Crystal record: BaPt4B4 (I4/m)

The starting structure is a calculated one from the Alexandria database (agm006041763).

The geometry is from r2SCAN (our DFT code, 500 eV cutoff) under symmetry constraints. Values from PBEsol (our DFT code) and the machine-learned potential PET-OMat-S follow a separate relaxation.

Computing times, on virtual CPUs of a shared AMD EPYC server
Method | k-points | One run
r2SCAN (our DFT code) | 10×10×10 | 1.9 min on 1 CPU
r2SCAN (VASP) | 10×10×10 | not given
PBEsol (our DFT code) | 10×10×10 | 64 s on 1 CPU
r2SCAN+SOC (our DFT code) | 10×10×10 | 2 min on 2 CPUs
mBEEF (VASP) | 10×10×10 | not given
HSE06 (our DFT code) | 10×10×10 | 73 s on 16 CPUs
HISS (our DFT code) | 10×10×10 | 72 s on 16 CPUs
PET-OMat-S | n/a | under 1 s on 1 CPU
One run is the wall time to compute the 9-atom cell from scratch, at fixed geometry with those k-points, plus any analysis of its bands, orbitals and charges, which differs between methods.

The density of states is a broadened average over interpolated bands, and can be 20% or more from the value at the Fermi level itself.

The crystal is tetragonal (I4/m). Its primitive cell in extended XYZ format, in Å:
9
Lattice="-4.2472 4.2472 1.7698 4.2472 -4.2472 1.7698 4.2472 4.2472 -1.7698" pbc="T T T"
B 5.742 1.909 0
B -1.494 2.339 1.77
B 1.909 2.753 0
B 2.339 1.494 1.77
Ba 0 0 0
Pt 3.534 1.409 0
Pt 0.713 2.838 1.77
Pt 1.409 4.96 0
Pt 2.838 -0.713 1.77

Property | r2SCAN | PBEsol | PET-OMat-S
Formation energy (eV/atom) | −0.457 | −0.432 | −0.386
Volume per atom (Å³) | 14.19 | 13.90 | 14.41
Bulk modulus (GPa) | n/a | 186 | 164
Density of states at E_F (states/eV per atom) | 0.19 | 0.20 | n/a
Shear modulus (GPa) | n/a | 48 | 27
Debye temperature from elasticity (K) | n/a | 272 | 207
Highest phonon at Γ (cm⁻¹) | n/a | 645 | 619

It has no band gap in r2SCAN. It has none in HSE06 or HISS either.

At 0 K, PBEsol finds no imaginary vibration at the zone centre, though PET-OMat-S finds a vibration that is very soft or unstable.